Relaxed structures: SrCaF4

In SrCaF4, one Ca atom in 4 was replaced by Y, Lu or Bi. All runs used one cell of 24 atoms, in which the atoms and the lattice relaxed.

Y substituting for Ca in SrCaF4 (P4/mmm), 1 in 4, spin-polarized, relaxed in PBE (GPAW):
{"group": "I4/mmm", "cell": {"a": 8.056, "c": 11.487}, "sites": [["Ca", "2a", 0, 0, 0], ["Ca", "4c", 0, 0.5, 0], ["F", "16n", 0, 0.2443, 0.3874], ["F", "16n", 0, 0.2549, 0.1189], ["Sr", "8f", 0.25, 0.25, 0.25], ["Y", "2b", 0, 0, 0.5]]}

Lu substituting for Ca in SrCaF4 (P4/mmm), 1 in 4, spin-polarized, relaxed in PBE (GPAW):
{"group": "I4/mmm", "cell": {"a": 8.042, "c": 11.556}, "sites": [["Ca", "2a", 0, 0, 0], ["Ca", "4c", 0, 0.5, 0], ["F", "16n", 0, 0.2351, 0.3875], ["F", "16n", 0, 0.2515, 0.1183], ["Lu", "2b", 0, 0, 0.5], ["Sr", "8f", 0.25, 0.25, 0.25]]}

Bi substituting for Ca in SrCaF4 (P4/mmm), 1 in 4, spin-polarized, relaxed in PBE (GPAW):
{"group": "C2/m", "cell": {"a": 14.011, "b": 8.188, "c": 8.214, "beta": 125.3}, "sites": [["Bi", "2b", 0, 0.5, 0], ["Ca", "2a", 0, 0, 0], ["Ca", "2c", 0, 0, 0.5], ["Ca", "2d", 0, 0.5, 0.5], ["F", "4i", 0.1137, 0.5, 0.8646], ["F", "4i", 0.1139, 0, 0.3649], ["F", "4i", 0.1257, 0, 0.8844], ["F", "4i", 0.1381, 0.5, 0.4396], ["F", "8j", 0.1187, 0.2426, 0.1175], ["F", "8j", 0.1201, 0.2396, 0.6286], ["Sr", "4e", 0.25, 0.25, 0], ["Sr", "4f", 0.25, 0.25, 0.5]]}
